Crystal record: PtIBrCl (C2)

PtIBrCl was derived from PtI3 (C2/c) by replacing 33.3% of the I by Br in an ordered pattern, then replacing 50% of the I by Cl in an ordered pattern.

How was it computed?
r2SCAN: meta-GGA DFT (VASP), gave the structure
HSE06: hybrid DFT (Quantum ESPRESSO), at the r2SCAN geometry

Computing times, on virtual CPUs of a shared Intel Xeon server
Method | k-points | One run
r2SCAN (VASP) | 4×4×2 | not given
r2SCAN (GPAW) | 4×4×2 | 6.8 min on 8 CPUs
mBEEF (VASP) | 4×4×2 | not given
GLLB-SC (GPAW) | 4×4×2 | 4.7 min on 4 CPUs
B1WC (VASP) | 2×2×1 | not given
HSE06 (Quantum ESPRESSO) | 2×2×1 | not given
One run is the wall time to compute the 16-atom cell from scratch, at fixed geometry with those k-points, plus any analysis of its bands, orbitals and charges, which differs between methods.

Spin-orbit coupling is left out of the properties listed below, though the crystal holds I and Pt. The formation energy's elemental references include the Br2 molecule and the I2 molecule.

What does the calculation predict?
Band gap (eV): r2SCAN gives 0.66, HSE06 gives 1.37
Formation energy (eV/atom): r2SCAN gives −0.471
Volume per atom (Å³): r2SCAN gives 29.85
Harmonic-mean electron mass (m_e): r2SCAN gives 0.766

In r2SCAN the gap is nearly direct; the valence edge is mainly I p; the conduction edge is mainly Pt d and Br p. PBEsol in the program GPAW disagrees on the harmonic-mean electron mass, giving 0.543 m_e.

What is known of its stability?
At 0 K, the machine-learned potential PET-OMat-S+D3(BJ) finds no imaginary vibration in a supercell of 64 atoms. Its r2SCAN energy of mixing from PtI2Br and PtBrCl2 in the C2/c structure is −3 meV/atom.

Where are the atoms?
The crystal is monoclinic (C2). Its primitive cell in POSCAR format:
PtIBrCl
1.0
3.2823 -5.7985 -0.052
3.2823 5.7985 -0.052
-2.5558 0 12.5886
Cl I Br Pt
4 4 4 4
Direct
0.8393 0.3181 0.6193
0.6819 0.1607 0.8807
0.6676 0.5788 0.151
0.4212 0.3324 0.349
0.1261 0.6482 0.3759
0.3518 0.8739 0.1241
0.3188 0.428 0.8651
0.572 0.6812 0.6349
0.049 0.264 0.1211
0.9573 0.7355 0.8725
0.736 0.951 0.3789
0.2645 0.0427 0.6275
0.0059 0.4991 0.9943
0.5009 0.9941 0.5057
0.3998 0.6002 0.25
0.6079 0.3921 0.75